Relaxed structures: Ga7P2As3Sb2

Hydrostatic pressure was applied to Ga7P2As3Sb2. The atoms and the lattice relaxed at each pressure.

Ga7P2As3Sb2 (Cm), relaxed in PBEsol (VASP):
{"group": "Cm", "cell": {"a": 28.931, "b": 4.051, "c": 5.709, "beta": 101.36}, "sites": [["As", "2a", 0.0018, 0.5, 0.7553], ["As", "2a", 0.2171, 0, 0.4644], ["As", "2a", 0.3531, 0, 0.6015], ["Ga", "2a", 0.0764, 0.5, 0.6068], ["Ga", "2a", 0.1497, 0, 0.1291], ["Ga", "2a", 0.214, 0.5, 0.7114], ["Ga", "2a", 0.2853, 0, 0.264], ["Ga", "2a", 0.3471, 0.5, 0.8404], ["Ga", "2a", 0.4279, 0, 0.4566], ["Ga", "2a", 0.4996, 0.5, 0.9938], ["P", "2a", 0.1473, 0.5, 0.8978], ["P", "2a", 0.2814, 0.5, 0.0285], ["Sb", "2a", 0.0754, 0, 0.3264], ["Sb", "2a", 0.4238, 0.5, 0.1741]]}

Ga7P2As3Sb2 (Cm), relaxed in WC (GPAW):
{"group": "Cm", "cell": {"a": 29.061, "b": 4.07, "c": 5.735, "beta": 101.36}, "sites": [["As", "2a", 0.0017, 0.5, 0.7549], ["As", "2a", 0.2171, 0, 0.4645], ["As", "2a", 0.3533, 0, 0.6018], ["Ga", "2a", 0.0761, 0.5, 0.6043], ["Ga", "2a", 0.1494, 0, 0.1302], ["Ga", "2a", 0.2141, 0.5, 0.7112], ["Ga", "2a", 0.2853, 0, 0.2654], ["Ga", "2a", 0.3476, 0.5, 0.8413], ["Ga", "2a", 0.4279, 0, 0.4548], ["Ga", "2a", 0.4996, 0.5, 0.9944], ["P", "2a", 0.1471, 0.5, 0.8977], ["P", "2a", 0.2816, 0.5, 0.0293], ["Sb", "2a", 0.0753, 0, 0.326], ["Sb", "2a", 0.424, 0.5, 0.1742]]}

Ga7P2As3Sb2 (Cm), relaxed in r2SCAN+rVV10 (VASP):
{"group": "Cm", "cell": {"a": 28.923, "b": 4.047, "c": 5.706, "beta": 101.37}, "sites": [["As", "2a", 0.0017, 0.5, 0.7543], ["As", "2a", 0.2172, 0, 0.4652], ["As", "2a", 0.3531, 0, 0.6012], ["Ga", "2a", 0.0762, 0.5, 0.6062], ["Ga", "2a", 0.1498, 0, 0.1309], ["Ga", "2a", 0.214, 0.5, 0.7122], ["Ga", "2a", 0.2852, 0, 0.2651], ["Ga", "2a", 0.3471, 0.5, 0.8404], ["Ga", "2a", 0.4279, 0, 0.4558], ["Ga", "2a", 0.4997, 0.5, 0.9923], ["P", "2a", 0.1472, 0.5, 0.8982], ["P", "2a", 0.2815, 0.5, 0.0287], ["Sb", "2a", 0.0754, 0, 0.3261], ["Sb", "2a", 0.424, 0.5, 0.1734]]}

Ga7P2As3Sb2 (Cm), relaxed in r2SCAN-L (VASP):
{"group": "Cm", "cell": {"a": 29.083, "b": 4.068, "c": 5.742, "beta": 101.38}, "sites": [["As", "2a", 0.0017, 0.5, 0.7545], ["As", "2a", 0.217, 0, 0.4633], ["As", "2a", 0.3531, 0, 0.6023], ["Ga", "2a", 0.0766, 0.5, 0.6049], ["Ga", "2a", 0.1492, 0, 0.1297], ["Ga", "2a", 0.2144, 0.5, 0.7121], ["Ga", "2a", 0.2854, 0, 0.2648], ["Ga", "2a", 0.3476, 0.5, 0.8427], ["Ga", "2a", 0.4277, 0, 0.4558], ["Ga", "2a", 0.4992, 0.5, 0.9936], ["P", "2a", 0.1474, 0.5, 0.8972], ["P", "2a", 0.2817, 0.5, 0.0285], ["Sb", "2a", 0.0751, 0, 0.3253], ["Sb", "2a", 0.4239, 0.5, 0.1752]]}

Ga7P2As3Sb2 (Cm), at 0.5 GPa, relaxed in r2SCAN (VASP):
{"group": "Cm", "cell": {"a": 28.931, "b": 4.049, "c": 5.712, "beta": 101.37}, "sites": [["As", "2a", 0.0017, 0.5, 0.7552], ["As", "2a", 0.217, 0, 0.464], ["As", "2a", 0.3531, 0, 0.6013], ["Ga", "2a", 0.0762, 0.5, 0.6066], ["Ga", "2a", 0.1495, 0, 0.1296], ["Ga", "2a", 0.2141, 0.5, 0.7115], ["Ga", "2a", 0.2852, 0, 0.2647], ["Ga", "2a", 0.3474, 0.5, 0.8405], ["Ga", "2a", 0.4279, 0, 0.4562], ["Ga", "2a", 0.4997, 0.5, 0.9934], ["P", "2a", 0.1472, 0.5, 0.8976], ["P", "2a", 0.2816, 0.5, 0.0282], ["Sb", "2a", 0.0754, 0, 0.3267], ["Sb", "2a", 0.424, 0.5, 0.1743]]}

Ga7P2As3Sb2 (Cm), at 0.5 GPa, relaxed in PBEsol (VASP):
{"group": "Cm", "cell": {"a": 28.864, "b": 4.041, "c": 5.695, "beta": 101.35}, "sites": [["As", "2a", 0.0018, 0.5, 0.7554], ["As", "2a", 0.2172, 0, 0.4644], ["As", "2a", 0.3531, 0, 0.6014], ["Ga", "2a", 0.0764, 0.5, 0.6069], ["Ga", "2a", 0.1497, 0, 0.1291], ["Ga", "2a", 0.214, 0.5, 0.7113], ["Ga", "2a", 0.2853, 0, 0.2639], ["Ga", "2a", 0.347, 0.5, 0.8403], ["Ga", "2a", 0.428, 0, 0.4568], ["Ga", "2a", 0.4996, 0.5, 0.9939], ["P", "2a", 0.1473, 0.5, 0.8978], ["P", "2a", 0.2813, 0.5, 0.0285], ["Sb", "2a", 0.0755, 0, 0.3263], ["Sb", "2a", 0.4237, 0.5, 0.1739]]}

Ga7P2As3Sb2 (Cm), at 0.5 GPa, relaxed in WC (GPAW):
{"group": "Cm", "cell": {"a": 28.992, "b": 4.06, "c": 5.72, "beta": 101.36}, "sites": [["As", "2a", 0.0017, 0.5, 0.755], ["As", "2a", 0.2171, 0, 0.4646], ["As", "2a", 0.3533, 0, 0.6018], ["Ga", "2a", 0.0761, 0.5, 0.6044], ["Ga", "2a", 0.1494, 0, 0.1302], ["Ga", "2a", 0.214, 0.5, 0.711], ["Ga", "2a", 0.2854, 0, 0.2653], ["Ga", "2a", 0.3476, 0.5, 0.8412], ["Ga", "2a", 0.428, 0, 0.4549], ["Ga", "2a", 0.4996, 0.5, 0.9945], ["P", "2a", 0.1471, 0.5, 0.8978], ["P", "2a", 0.2815, 0.5, 0.0293], ["Sb", "2a", 0.0753, 0, 0.3259], ["Sb", "2a", 0.424, 0.5, 0.1741]]}

Ga7P2As3Sb2 (Cm), at 1 GPa, relaxed in r2SCAN (VASP):
{"group": "Cm", "cell": {"a": 28.867, "b": 4.04, "c": 5.699, "beta": 101.37}, "sites": [["As", "2a", 0.0017, 0.5, 0.7553], ["As", "2a", 0.2171, 0, 0.4641], ["As", "2a", 0.3531, 0, 0.6011], ["Ga", "2a", 0.0762, 0.5, 0.6069], ["Ga", "2a", 0.1496, 0, 0.1298], ["Ga", "2a", 0.214, 0.5, 0.7113], ["Ga", "2a", 0.2852, 0, 0.2645], ["Ga", "2a", 0.3473, 0.5, 0.8403], ["Ga", "2a", 0.4279, 0, 0.4563], ["Ga", "2a", 0.4997, 0.5, 0.9935], ["P", "2a", 0.1472, 0.5, 0.8977], ["P", "2a", 0.2815, 0.5, 0.0282], ["Sb", "2a", 0.0754, 0, 0.3268], ["Sb", "2a", 0.424, 0.5, 0.1742]]}

Ga7P2As3Sb2 (Cm), at 1 GPa, relaxed in PBEsol (VASP):
{"group": "Cm", "cell": {"a": 28.797, "b": 4.031, "c": 5.682, "beta": 101.35}, "sites": [["As", "2a", 0.0018, 0.5, 0.7554], ["As", "2a", 0.2172, 0, 0.4645], ["As", "2a", 0.3531, 0, 0.6014], ["Ga", "2a", 0.0764, 0.5, 0.6071], ["Ga", "2a", 0.1498, 0, 0.129], ["Ga", "2a", 0.214, 0.5, 0.7111], ["Ga", "2a", 0.2854, 0, 0.2637], ["Ga", "2a", 0.3469, 0.5, 0.8401], ["Ga", "2a", 0.428, 0, 0.457], ["Ga", "2a", 0.4996, 0.5, 0.994], ["P", "2a", 0.1473, 0.5, 0.8979], ["P", "2a", 0.2813, 0.5, 0.0286], ["Sb", "2a", 0.0755, 0, 0.3263], ["Sb", "2a", 0.4237, 0.5, 0.1738]]}

Ga7P2As3Sb2 (Cm), at 1 GPa, relaxed in WC (GPAW):
{"group": "Cm", "cell": {"a": 28.925, "b": 4.051, "c": 5.706, "beta": 101.36}, "sites": [["As", "2a", 0.0017, 0.5, 0.7551], ["As", "2a", 0.2171, 0, 0.4647], ["As", "2a", 0.3533, 0, 0.6018], ["Ga", "2a", 0.0761, 0.5, 0.6045], ["Ga", "2a", 0.1494, 0, 0.1302], ["Ga", "2a", 0.214, 0.5, 0.7108], ["Ga", "2a", 0.2854, 0, 0.2652], ["Ga", "2a", 0.3475, 0.5, 0.841], ["Ga", "2a", 0.428, 0, 0.4551], ["Ga", "2a", 0.4996, 0.5, 0.9946], ["P", "2a", 0.1471, 0.5, 0.8979], ["P", "2a", 0.2815, 0.5, 0.0293], ["Sb", "2a", 0.0753, 0, 0.3259], ["Sb", "2a", 0.4239, 0.5, 0.1739]]}

Ga7P2As3Sb2 (Cm), at 2 GPa, relaxed in r2SCAN (VASP):
{"group": "Cm", "cell": {"a": 28.736, "b": 4.022, "c": 5.672, "beta": 101.36}, "sites": [["As", "2a", 0.0017, 0.5, 0.755], ["As", "2a", 0.2172, 0, 0.4645], ["As", "2a", 0.353, 0, 0.6012], ["Ga", "2a", 0.0763, 0.5, 0.6071], ["Ga", "2a", 0.1497, 0, 0.1298], ["Ga", "2a", 0.2141, 0.5, 0.711], ["Ga", "2a", 0.2852, 0, 0.264], ["Ga", "2a", 0.3473, 0.5, 0.8404], ["Ga", "2a", 0.4278, 0, 0.4568], ["Ga", "2a", 0.4996, 0.5, 0.9933], ["P", "2a", 0.1473, 0.5, 0.898], ["P", "2a", 0.2815, 0.5, 0.0284], ["Sb", "2a", 0.0754, 0, 0.3264], ["Sb", "2a", 0.4239, 0.5, 0.1741]]}

Ga7P2As3Sb2 (Cm), at 2 GPa, relaxed in PBEsol (VASP):
{"group": "Cm", "cell": {"a": 28.668, "b": 4.013, "c": 5.655, "beta": 101.35}, "sites": [["As", "2a", 0.0019, 0.5, 0.7556], ["As", "2a", 0.2173, 0, 0.4647], ["As", "2a", 0.3532, 0, 0.6013], ["Ga", "2a", 0.0764, 0.5, 0.6074], ["Ga", "2a", 0.1499, 0, 0.129], ["Ga", "2a", 0.2139, 0.5, 0.7108], ["Ga", "2a", 0.2855, 0, 0.2635], ["Ga", "2a", 0.3468, 0.5, 0.8398], ["Ga", "2a", 0.4281, 0, 0.4574], ["Ga", "2a", 0.4995, 0.5, 0.9943], ["P", "2a", 0.1473, 0.5, 0.8981], ["P", "2a", 0.2812, 0.5, 0.0287], ["Sb", "2a", 0.0755, 0, 0.3261], ["Sb", "2a", 0.4235, 0.5, 0.1734]]}

Ga7P2As3Sb2 (Cm), at 2 GPa, relaxed in WC (GPAW):
{"group": "Cm", "cell": {"a": 28.799, "b": 4.033, "c": 5.681, "beta": 101.35}, "sites": [["As", "2a", 0.0018, 0.5, 0.7553], ["As", "2a", 0.2172, 0, 0.4648], ["As", "2a", 0.3534, 0, 0.6017], ["Ga", "2a", 0.0761, 0.5, 0.6048], ["Ga", "2a", 0.1495, 0, 0.1302], ["Ga", "2a", 0.2139, 0.5, 0.7104], ["Ga", "2a", 0.2855, 0, 0.265], ["Ga", "2a", 0.3474, 0.5, 0.8407], ["Ga", "2a", 0.4281, 0, 0.4554], ["Ga", "2a", 0.4995, 0.5, 0.9949], ["P", "2a", 0.1471, 0.5, 0.898], ["P", "2a", 0.2814, 0.5, 0.0293], ["Sb", "2a", 0.0753, 0, 0.3258], ["Sb", "2a", 0.4238, 0.5, 0.1737]]}

Ga7P2As3Sb2 (Cm), at 2 GPa, relaxed in r2SCAN+rVV10 (VASP):
{"group": "Cm", "cell": {"a": 28.671, "b": 4.01, "c": 5.658, "beta": 101.35}, "sites": [["As", "2a", 0.0017, 0.5, 0.7556], ["As", "2a", 0.2174, 0, 0.4644], ["As", "2a", 0.3531, 0, 0.6008], ["Ga", "2a", 0.0763, 0.5, 0.6078], ["Ga", "2a", 0.1498, 0, 0.1302], ["Ga", "2a", 0.2138, 0.5, 0.7105], ["Ga", "2a", 0.2855, 0, 0.2634], ["Ga", "2a", 0.347, 0.5, 0.8394], ["Ga", "2a", 0.428, 0, 0.4572], ["Ga", "2a", 0.4996, 0.5, 0.9944], ["P", "2a", 0.1472, 0.5, 0.8983], ["P", "2a", 0.2813, 0.5, 0.0279], ["Sb", "2a", 0.0754, 0, 0.3267], ["Sb", "2a", 0.4237, 0.5, 0.1735]]}

Ga7P2As3Sb2 (Cm), at 2 GPa, relaxed in r2SCAN-L (VASP):
{"group": "Cm", "cell": {"a": 28.78, "b": 4.027, "c": 5.684, "beta": 101.35}, "sites": [["As", "2a", 0.0018, 0.5, 0.7539], ["As", "2a", 0.2172, 0, 0.4642], ["As", "2a", 0.3531, 0, 0.6028], ["Ga", "2a", 0.0765, 0.5, 0.6056], ["Ga", "2a", 0.1496, 0, 0.1293], ["Ga", "2a", 0.2141, 0.5, 0.7114], ["Ga", "2a", 0.2856, 0, 0.2648], ["Ga", "2a", 0.3471, 0.5, 0.8427], ["Ga", "2a", 0.4277, 0, 0.4563], ["Ga", "2a", 0.4996, 0.5, 0.9928], ["P", "2a", 0.1473, 0.5, 0.8976], ["P", "2a", 0.2813, 0.5, 0.0294], ["Sb", "2a", 0.0753, 0, 0.3253], ["Sb", "2a", 0.4239, 0.5, 0.1739]]}
